Orthorhombic VSnO4 from first principles

VSnO4 was built from VO2 (Pnma) by replacing 50% of the V by Nb in an ordered pattern, then replacing Nb by Ti, then replacing Ti by Sn.

Method
The geometry is from r2SCAN (our DFT code, 500 eV cutoff) under symmetry constraints. Single-point runs followed with the hybrid HSE06 (our DFT code). Values from PBEsol (our DFT code) follow a separate relaxation.

Computing times, on virtual CPUs of a shared AMD EPYC server
Method | k-points | One run
r2SCAN (our DFT code) | 3×10×6 | 3.1 min on 1 CPU
r2SCAN (VASP) | 3×10×6 | not given
PBEsol (our DFT code) | 3×10×6 | 1.7 min on 1 CPU
r2SCAN-L (VASP) | 3×10×6 | not given
r2SCAN+rVV10 (our DFT code) | 3×10×6 | 92 s on 1 CPU
HSE06 (our DFT code) | 3×10×6 | 2.2 min on 8 CPUs
One run is the wall time to compute the 12-atom cell from scratch, at fixed geometry with those k-points, plus any analysis of its bands, orbitals and charges, which differs between methods.

Bulk VSnO4 was computed with parallel spins. At its relaxed geometry under PBEsol, the lower of two antiparallel starts ends within 15 meV per magnetic atom, so the true order is left open.

Structure
The crystal is orthorhombic, Pmc21 (No. 26), with a = 3.072 Å, b = 4.913 Å, c = 9.593 Å. Its sites are O 2a (0, 0.123, 0.277), 2b (1/2, 0.608, 0.240), 2a (0, 0.451, 0.466), 2b (1/2, 0.044, 0.520); Sn 2a (0, 0.184, 0.637); V 2b (1/2, 0.319, 0.361).

Properties
Property | Method and value
Band gap (eV) | r2SCAN gives 0.59, HSE06 gives 2.66, PBEsol gives 0.05
Formation energy (eV/atom) | r2SCAN gives −2.106, PBEsol gives −1.936
Spin moment per atom (μB) | r2SCAN gives 0.17, HSE06 gives 0.17, PBEsol gives 0.17
Volume per atom (Å³) | r2SCAN gives 12.07, PBEsol gives 12.19
Harmonic-mean electron mass (m_e) | r2SCAN gives 2.582

In r2SCAN the valence edge is mainly V d; the conduction edge is mainly V d. PBEsol+DMFT in the program w2dynamics has no result, as its self-consistent loop didn't settle.

Stability
At 0 K, the machine-learned potential CHGNet 0.3.0 finds a vibration that is very soft or unstable.